Al2InSi3C3N3 (P31m)

This crystal was built from AlSiCN (P3m1) by replacing 33.3% of the Al by In in an ordered pattern.

Method
VASP relaxed the cell in r2SCAN, with PBE PAW potentials (C, N, Al, Si, In_d), a 520 eV cutoff, Gaussian smearing of 0.02 eV. A copy was also relaxed with the hybrid HSE06 (VASP) and PBEsol (VASP).

Computing times, on virtual CPUs of a shared Intel Xeon server
Method | k-points | One run
r2SCAN (VASP) | 5×5×5 | not given
PBEsol (VASP) | 5×5×5 | not given
r2SCAN+D3(BJ) (GPAW) | 5×5×5 | 6.4 min on 4 CPUs
SCAN+rVV10 (VASP) | 5×5×5 | not given
PBE0 (VASP) | 3×3×3 | not given
HSE06 (VASP) | 3×3×3 | not given
RPA@r2SCAN (VASP) | n/a | not given
One run is the wall time to compute the 12-atom cell from scratch, at fixed geometry with those k-points, plus any analysis of its bands, orbitals and charges, which differs between methods. Semilocal runs correct the energies, forces and stresses of PBE0 (VASP) and HSE06 (VASP) for a coarse k-mesh, and a single run's time leaves them out. The RPA's time for a cell covers about twenty starts of its program, on the primitive cell and several k-meshes, which count as one run.

The formation energy's elemental references include diamond-cubic C. The HSE06 k-mesh is coarse, which can put its gap about 0.05 eV off.

Structure
data_Al2InSi3C3N3
_symmetry_space_group_name_H-M 'P31m'
_symmetry_Int_Tables_number 157
_cell_length_a 5.449
_cell_length_b 5.449
_cell_length_c 5.159
_cell_angle_alpha 90
_cell_angle_beta 90
_cell_angle_gamma 120
loop_
_atom_site_label
_atom_site_fract_x
_atom_site_fract_y
_atom_site_fract_z
C1 0 0 0.5638
C2 0.3333 0.6667 0.6108
N1 0 0.367 0.1411
In1 0 0 0.987
Al1 0.3333 0.6667 0.0029
Si1 0 0.3423 0.4875

Properties
Property | r2SCAN | HSE06 | PBEsol
Band gap (eV) | 3.37 | 4.10 | 2.90
Formation energy (eV/atom) | −0.739 | −0.648 | −0.627
Volume per atom (Å³) | 11.05 | 10.99 | 11.07
Mean static permittivity | n/a | n/a | 10.5
Bulk modulus (GPa) | 204 | n/a | 197

In r2SCAN the valence edge is mainly C p and N p.

Stability
At 0 K, PBEsol finds no imaginary vibration at the zone centre. Its r2SCAN energy of mixing from AlSiCN and InSiCN in the P3m1 structure is −15 meV/atom. The RPA's numerical error is about 5 meV per atom in a crystal with a clear gap and 15 in one without, or at times three times that, so it doesn't resolve smaller differences. In RPA@r2SCAN (VASP), at the r2SCAN geometry, this crystal's formation energy from the elements is −0.686 eV/atom, and its energy of mixing from AlSiCN and InSiCN in the P3m1 structure is −12.3 meV/atom.